Relaxed structures from a DFT study of interstitial As in HfO2 (Pca21)

They can include metastable forms and reference structures, such as a clean host or a free molecule. Learned potentials proposed many of the starting structures, and made any amorphous part.

A periodic cell (AsHf32O64, charge -1), relaxed in DD-RSH-CAM:
97
Lattice="10.4923 0 0 5.2462 -10.0601 0 5.2462 0 -10.1175" pbc="T T T"
Hf 15.869 -8.9 -10.111
Hf 13.147 -6.257 -10.094
Hf 18.549 -6.249 -10.093
Hf 10.67 -3.856 -10.074
Hf 15.896 -3.846 -10.087
Hf 8.015 -1.189 -10.076
O 6.32 -0.691 -9.196
O 11.034 -7.158 -9.106
O 19.565 -9.841 -8.939
O 12.022 -5.003 -8.853
O 11.803 -0.223 -8.867
O 14.461 -9.846 -8.752
O 17.171 -5.246 -8.846
O 9.261 -4.817 -8.83
O 14.57 -4.789 -8.838
O 16.388 -7.923 -8.277
O 13.859 -7.043 -8.33
O 11.226 -2.847 -8.276
O 8.585 -2.177 -8.297
O 13.84 -2.145 -8.329
O 8.524 -7.172 -8.233
O 5.916 -2.982 -8.18
As 11.28 -8.456 -7.829
Hf 18.174 -8.927 -7.609
Hf 15.64 -6.111 -7.633
Hf 7.688 -3.843 -7.563
Hf 13.027 -3.821 -7.558
Hf 10.352 -1.229 -7.569
Hf 5.089 -1.123 -7.641
Hf 10.239 -6.116 -7.469
Hf 13.644 -8.6 -7.166
O 9.113 -9.889 -6.328
O 6.471 -5.25 -6.283
O 11.735 -5.24 -6.298
O 14.385 -4.886 -6.304
O 9.058 -4.837 -6.278
O 6.594 -0.235 -6.332
O 11.803 -0.242 -6.35
O 14.56 -10.035 -6.151
O 14.955 -7.384 -5.972
O 7.189 -7.911 -5.768
O 9.801 -2.266 -5.775
O 4.56 -2.196 -5.789
O 7.191 -2.898 -5.738
O 12.441 -2.898 -5.733
O 9.81 -7.102 -5.572
O 12.57 -7.959 -5.439
Hf 10.715 -8.877 -5.059
Hf 13.35 -1.208 -5.07
Hf 16.035 -8.959 -5.005
Hf 8.035 -6.223 -4.988
Hf 13.285 -6.139 -4.985
Hf 10.678 -3.883 -5.006
Hf 5.443 -3.846 -5.042
Hf 8.045 -1.22 -5.01
O 11.951 -0.211 -3.85
O 9.329 -9.898 -3.798
O 6.666 -5.205 -3.756
O 14.549 -4.847 -3.78
O 6.691 -0.183 -3.773
O 14.561 -9.88 -3.742
O 11.925 -5.218 -3.747
O 9.293 -4.851 -3.744
O 5.992 -7.872 -3.318
O 13.84 -7.174 -3.291
O 5.963 -2.851 -3.259
O 8.575 -2.22 -3.259
O 11.181 -7.915 -3.159
O 8.562 -7.2 -3.202
O 11.218 -2.882 -3.232
O 3.345 -2.185 -3.232
Hf 7.737 -8.926 -2.548
Hf 12.971 -8.845 -2.514
Hf 5.06 -6.238 -2.516
Hf 10.289 -6.234 -2.46
Hf 7.7 -3.878 -2.488
Hf 12.956 -3.85 -2.472
Hf 5.097 -1.189 -2.502
Hf 10.303 -1.222 -2.525
O 1.213 -0.182 -1.414
O 14.293 -9.974 -1.291
O 6.45 -0.176 -1.261
O 9.083 -9.895 -1.235
O 6.393 -5.249 -1.228
O 11.679 -5.221 -1.23
O 3.827 -4.897 -1.237
O 9.013 -4.897 -1.228
O 14.826 -7.392 -0.971
O 7.147 -7.947 -0.842
O 7.115 -2.86 -0.753
O 9.733 -2.241 -0.77
O 12.342 -7.898 -0.673
O 9.727 -7.221 -0.681
O 1.924 -2.884 -0.702
O 4.538 -2.198 -0.719
Hf 5.382 -8.974 -0.125
Hf 7.988 -1.177 -0.008

A periodic cell (AsHf32O64, charge -2, net moment 1 μB), relaxed in DD-RSH-CAM:
97
Lattice="10.4923 0 0 5.2462 -10.0601 0 5.2462 0 -10.1175" pbc="T T T"
Hf 15.883 -8.901 -10.088
Hf 10.671 -3.901 -10.097
Hf 15.936 -3.869 -10.106
Hf 8.009 -1.173 -10.059
Hf 13.22 -1.208 -10.085
Hf 18.799 -6.39 -9.934
O 10.244 -6.929 -9.43
O 6.314 -0.632 -9.17
O 19.535 -9.797 -8.916
O 17.197 -5.27 -8.905
O 14.559 -4.781 -8.871
O 14.461 -9.85 -8.761
O 11.984 -5.134 -8.844
O 9.225 -4.701 -8.786
O 11.79 -0.254 -8.835
O 13.928 -7.056 -8.403
O 11.235 -2.878 -8.293
O 8.569 -2.142 -8.264
O 13.847 -2.14 -8.295
O 16.374 -7.964 -8.243
O 5.93 -2.975 -8.179
O 8.367 -7.064 -7.914
As 11.188 -8.382 -7.833
Hf 15.679 -6.117 -7.67
Hf 7.683 -3.848 -7.565
Hf 13.015 -3.841 -7.584
Hf 10.344 -1.241 -7.561
Hf 5.102 -1.097 -7.608
Hf 18.155 -8.933 -7.544
Hf 10.242 -6.063 -7.49
Hf 13.63 -8.583 -7.228
O 9.103 -9.907 -6.29
O 6.484 -5.252 -6.308
O 11.74 -5.196 -6.319
O 14.407 -4.875 -6.344
O 9.08 -4.816 -6.253
O 6.582 -0.337 -6.257
O 11.778 -0.244 -6.321
O 14.526 -10.007 -6.164
O 14.958 -7.379 -6.023
O 12.46 -2.89 -5.758
O 4.572 -2.198 -5.764
O 9.825 -2.241 -5.764
O 7.187 -7.948 -5.695
O 7.22 -2.921 -5.704
O 12.554 -7.938 -5.536
O 9.869 -7.097 -5.505
Hf 13.291 -6.123 -5.058
Hf 5.466 -3.842 -5.054
Hf 16.01 -8.96 -4.99
Hf 10.764 -8.901 -5.042
Hf 8.069 -6.249 -5.016
Hf 10.688 -3.871 -5.006
Hf 8.045 -1.206 -4.986
Hf 13.354 -1.219 -5.034
O 9.35 -9.883 -3.765
O 6.674 -5.219 -3.793
O 11.947 -5.214 -3.792
O 9.301 -4.843 -3.752
O 14.553 -4.827 -3.794
O 11.972 -0.197 -3.829
O 14.599 -9.888 -3.707
O 6.728 -0.17 -3.734
O 13.883 -7.181 -3.467
O 6.026 -7.864 -3.325
O 5.978 -2.848 -3.251
O 8.564 -7.189 -3.178
O 11.256 -2.874 -3.245
O 3.36 -2.183 -3.209
O 8.6 -2.236 -3.248
O 11.271 -7.898 -3.119
Hf 5.06 -6.242 -2.579
Hf 7.733 -8.911 -2.525
Hf 10.327 -6.226 -2.505
Hf 7.705 -3.892 -2.517
Hf 12.965 -3.88 -2.459
Hf 5.12 -1.172 -2.487
Hf 10.316 -1.244 -2.493
Hf 13.082 -8.757 -2.415
O 1.215 -0.167 -1.397
O 14.682 -7.661 -1.332
O 6.418 -5.25 -1.279
O 11.63 -5.144 -1.324
O 9.023 -4.896 -1.254
O 9.022 -0.024 -1.262
O 9.075 -9.895 -1.215
O 3.856 -4.987 -1.219
O 6.445 -0.166 -1.222
O 7.091 -7.895 -0.777
O 9.76 -7.227 -0.719
O 1.949 -2.868 -0.7
O 7.132 -2.894 -0.733
O 9.755 -2.272 -0.747
O 4.549 -2.221 -0.705
O 12.387 -7.903 -0.537
Hf 5.33 -8.948 -0.129
Hf 7.987 -6.216 -0.034

A periodic cell (AsHf32O64, charge -3), relaxed in DD-RSH-CAM:
97
Lattice="10.4923 0 0 5.2462 -10.0601 0 5.2462 0 -10.1175" pbc="T T T"
Hf 15.881 -8.895 -10.085
Hf 10.659 -3.905 -10.101
Hf 15.948 -3.857 -10.094
Hf 7.998 -1.167 -10.059
Hf 13.225 -1.205 -10.074
Hf 18.765 -6.344 -9.969
O 10.198 -6.758 -9.561
O 6.315 -0.629 -9.17
O 19.53 -9.777 -8.914
O 17.189 -5.257 -8.9
O 11.995 -5.118 -8.851
O 14.562 -4.77 -8.875
O 14.455 -9.841 -8.766
O 9.199 -4.648 -8.799
O 11.788 -0.247 -8.823
O 13.928 -7.045 -8.411
O 11.235 -2.87 -8.291
O 8.552 -2.12 -8.25
O 13.857 -2.13 -8.289
O 16.379 -7.956 -8.25
O 5.949 -2.968 -8.17
O 8.375 -7.071 -7.953
As 11.21 -8.432 -7.765
Hf 15.678 -6.117 -7.671
Hf 10.26 -6.106 -7.561
Hf 7.697 -3.847 -7.55
Hf 13.02 -3.826 -7.579
Hf 10.332 -1.239 -7.558
Hf 5.128 -1.068 -7.58
Hf 18.159 -8.929 -7.548
Hf 13.608 -8.574 -7.236
O 14.406 -4.888 -6.357
O 9.072 -9.935 -6.287
O 6.49 -5.272 -6.315
O 11.749 -5.22 -6.338
O 9.107 -4.854 -6.276
O 11.758 -0.244 -6.318
O 14.493 -10.018 -6.165
O 6.529 -0.531 -6.105
O 14.968 -7.373 -6.021
O 12.445 -2.9 -5.76
O 9.821 -2.256 -5.771
O 4.534 -2.245 -5.764
O 7.188 -7.952 -5.702
O 7.259 -2.994 -5.658
O 12.597 -7.979 -5.477
O 9.865 -7.135 -5.508
Hf 10.795 -8.933 -5.075
Hf 13.291 -6.136 -5.067
Hf 5.472 -3.856 -5.062
Hf 15.998 -8.962 -5
Hf 8.089 -6.259 -5.03
Hf 10.682 -3.897 -5.034
Hf 8.045 -1.238 -4.953
Hf 13.348 -1.232 -5.031
O 9.362 -9.893 -3.772
O 6.674 -5.232 -3.797
O 11.941 -5.215 -3.801
O 9.301 -4.848 -3.762
O 14.551 -4.827 -3.813
O 11.977 -0.195 -3.828
O 14.615 -9.896 -3.706
O 6.759 -0.164 -3.672
O 13.876 -7.161 -3.457
O 6.027 -7.863 -3.342
O 11.247 -2.871 -3.257
O 5.976 -2.845 -3.255
O 8.569 -7.187 -3.174
O 3.361 -2.181 -3.2
O 8.612 -2.24 -3.213
O 11.275 -7.891 -3.107
Hf 5.061 -6.244 -2.587
Hf 7.727 -8.907 -2.533
Hf 10.332 -6.231 -2.508
Hf 7.699 -3.896 -2.522
Hf 12.959 -3.873 -2.481
Hf 5.129 -1.165 -2.482
Hf 10.327 -1.232 -2.471
Hf 13.083 -8.756 -2.411
O 14.684 -7.681 -1.368
O 1.205 -0.124 -1.387
O 6.426 -5.233 -1.293
O 11.646 -5.151 -1.315
O 3.852 -4.955 -1.258
O 9.036 -4.881 -1.261
O 9.013 -0.031 -1.257
O 9.068 -9.885 -1.219
O 6.432 -0.166 -1.197
O 7.093 -7.86 -0.783
O 9.763 -7.216 -0.715
O 1.942 -2.855 -0.721
O 7.131 -2.888 -0.734
O 9.765 -2.265 -0.726
O 4.549 -2.214 -0.696
O 12.379 -7.9 -0.543
Hf 5.334 -8.865 -0.086
Hf 7.996 -6.195 -0.04

A periodic cell (AsHf32O64, charge +4, atomic moments summing to 0.8 μB), relaxed in r2SCAN:
97
Lattice="10.4923 0 0 5.2462 -10.0601 0 5.2462 0 -10.1175" pbc="T T T"
Hf 16.201 -8.763 -10.083
Hf 10.693 -8.666 -10.077
Hf 13.423 -1.182 -10.067
Hf 6.429 -1.415 -9.901
As 8.97 -1.034 -9.886
O 12.63 -9.916 -9.001
O 17.838 -9.832 -8.952
O 15.327 -0.324 -9.023
O 11.896 -5.261 -8.86
O 17.141 -5.202 -8.864
O 10.082 -0.192 -8.88
O 14.501 -4.854 -8.84
O 9.279 -4.819 -8.85
O 8.672 -7.243 -8.452
O 13.87 -7.234 -8.379
O 11.236 -2.863 -8.405
O 5.952 -2.791 -8.445
O 11.214 -7.864 -8.272
O 16.496 -7.808 -8.256
O 8.656 -2.172 -8.325
O 13.826 -2.196 -8.213
Hf 10.296 -6.171 -7.583
Hf 15.53 -6.184 -7.56
Hf 7.691 -3.873 -7.609
Hf 12.902 -3.877 -7.603
Hf 12.975 -8.706 -7.394
Hf 18.231 -8.66 -7.389
Hf 5.008 -1.411 -7.196
Hf 10.493 -1.444 -7.21
O 14.29 -9.96 -6.386
O 6.383 -0.093 -6.377
O 9.021 -9.956 -6.334
O 6.435 -5.175 -6.327
O 11.663 -5.181 -6.308
O 9.022 -4.841 -6.324
O 14.283 -4.817 -6.303
O 11.667 -0.062 -6.311
O 6.852 -2.673 -6.008
O 12.103 -2.645 -5.97
O 9.605 -7.283 -5.901
O 14.867 -7.257 -5.881
O 7.017 -7.776 -5.678
O 12.271 -7.806 -5.695
O 9.544 -2.305 -5.674
O 4.298 -2.279 -5.548
Hf 7.912 -1.142 -5.099
Hf 10.571 -8.857 -5.047
Hf 15.822 -8.825 -5.04
Hf 7.998 -6.156 -5.003
Hf 13.243 -6.16 -5.006
Hf 5.38 -3.915 -4.991
Hf 10.614 -3.917 -4.983
Hf 13.152 -1.15 -4.969
O 14.408 -9.842 -3.86
O 9.179 -9.832 -3.768
O 6.609 -5.192 -3.792
O 11.855 -5.198 -3.791
O 9.234 -4.855 -3.777
O 14.471 -4.829 -3.785
O 6.554 -0.202 -3.838
O 11.782 -0.168 -3.786
O 11.159 -7.919 -3.262
O 13.824 -7.201 -3.28
O 11.191 -2.811 -3.303
O 8.502 -2.142 -3.255
O 5.919 -7.882 -3.239
O 8.546 -7.216 -3.245
O 5.929 -2.848 -3.241
O 3.267 -2.109 -3.154
Hf 12.935 -8.908 -2.55
Hf 5.089 -1.121 -2.576
Hf 10.217 -1.124 -2.643
Hf 7.641 -8.883 -2.507
Hf 10.301 -6.271 -2.535
Hf 5.058 -6.184 -2.542
Hf 7.675 -3.823 -2.495
Hf 12.927 -3.824 -2.518
O 14.308 -9.867 -1.272
O 11.726 -5.309 -1.313
O 6.492 -5.231 -1.284
O 9.086 -4.873 -1.287
O 3.872 -4.776 -1.279
O 6.494 -0.19 -1.272
O 1.061 -0.101 -1.315
O 9.181 -9.847 -1.146
O 7.144 -7.849 -0.773
O 12.492 -7.801 -0.831
O 9.942 -2.23 -0.756
O 9.839 -7.189 -0.692
O 4.551 -7.105 -0.749
O 12.382 -3.021 -0.705
O 7.249 -2.875 -0.688
O 4.685 -2.165 -0.714
Hf 10.605 -4.123 -0.081
Hf 8.061 -6.235 -0.017
Hf 13.323 -6.132 -0.044
Hf 5.491 -3.938 -0.007

A periodic cell (AsHf32O64, atomic moments summing to 0.8 μB), relaxed in r2SCAN:
97
Lattice="10.4923 0 0 5.2462 -10.0601 0 5.2462 0 -10.1175" pbc="T T T"
Hf 7.988 -1.165 -10.081
Hf 13.295 -1.183 -10.101
O 11.939 -5.148 -9.011
O 9.134 -4.628 -9.029
O 17.085 -5.222 -8.912
O 14.505 -4.868 -8.904
O 14.503 -9.862 -8.845
O 19.761 -9.841 -8.833
O 11.882 -0.249 -8.834
O 6.621 -0.137 -8.803
O 8.496 -7.092 -8.477
O 11.175 -7.765 -8.377
O 13.829 -2.218 -8.373
O 16.4 -7.923 -8.289
O 13.772 -7.209 -8.301
O 5.91 -2.857 -8.308
O 11.143 -2.918 -8.32
O 8.499 -2.119 -8.258
Hf 10.321 -5.805 -7.894
Hf 18.129 -8.893 -7.59
Hf 15.547 -6.216 -7.634
Hf 12.969 -3.86 -7.648
Hf 7.616 -3.841 -7.625
Hf 10.296 -1.189 -7.596
Hf 12.946 -8.901 -7.548
Hf 5.026 -1.173 -7.508
As 9.993 -7.865 -6.69
O 6.451 -5.248 -6.374
O 11.695 -5.239 -6.435
O 9.097 -4.899 -6.406
O 14.324 -4.857 -6.381
O 3.534 -0.168 -6.431
O 14.279 -9.892 -6.316
O 11.564 -0.159 -6.311
O 6.463 -0.306 -6.22
O 15.058 -7.201 -5.792
O 12.39 -2.903 -5.838
O 9.782 -2.215 -5.793
O 7.229 -7.901 -5.74
O 12.48 -7.942 -5.677
O 7.182 -2.936 -5.748
O 4.534 -2.247 -5.742
Hf 13.3 -6.201 -5.098
Hf 5.407 -3.899 -5.084
Hf 10.657 -3.909 -5.111
Hf 8.065 -1.238 -5.062
Hf 15.88 -8.893 -5.039
Hf 8.007 -6.18 -5.014
Hf 13.207 -1.273 -5.007
O 9.847 -7.167 -4.819
Hf 10.866 -9.002 -4.696
O 11.87 -5.26 -3.869
O 14.497 -4.864 -3.854
O 9.294 -9.92 -3.779
O 14.56 -9.905 -3.784
O 6.624 -5.24 -3.838
O 9.22 -4.781 -3.837
O 11.906 -0.203 -3.775
O 6.775 -0.28 -3.663
O 13.806 -7.208 -3.264
O 11.221 -2.864 -3.331
O 5.921 -7.922 -3.234
O 5.933 -2.898 -3.226
O 3.34 -2.214 -3.199
O 8.601 -2.195 -3.239
O 11.262 -8.011 -2.939
O 8.383 -7.083 -2.936
Hf 10.261 -6.257 -2.619
Hf 5.066 -6.211 -2.567
Hf 7.706 -3.873 -2.565
Hf 12.913 -3.895 -2.56
Hf 7.664 -8.901 -2.481
Hf 5.067 -1.224 -2.471
Hf 10.336 -1.217 -2.536
Hf 13.048 -8.892 -2.417
O 3.86 -4.827 -1.357
O 6.472 -5.233 -1.337
O 11.677 -5.241 -1.347
O 9.105 -4.836 -1.31
O 9.066 -9.873 -1.25
O 14.371 -9.905 -1.228
O 1.201 -0.211 -1.241
O 6.469 -0.227 -1.217
O 4.532 -7.199 -0.78
O 7.162 -2.842 -0.764
O 7.144 -7.941 -0.656
O 9.829 -7.194 -0.68
O 1.906 -2.873 -0.738
O 9.784 -2.191 -0.743
O 4.511 -2.128 -0.679
O 12.457 -7.957 -0.628
Hf 8.074 -6.241 -0.086
Hf 13.237 -6.188 -0.082
Hf 5.439 -3.803 -0.134
Hf 5.389 -8.886 -0.002
Hf 10.663 -8.91 0
Hf 10.641 -3.882 -0.037
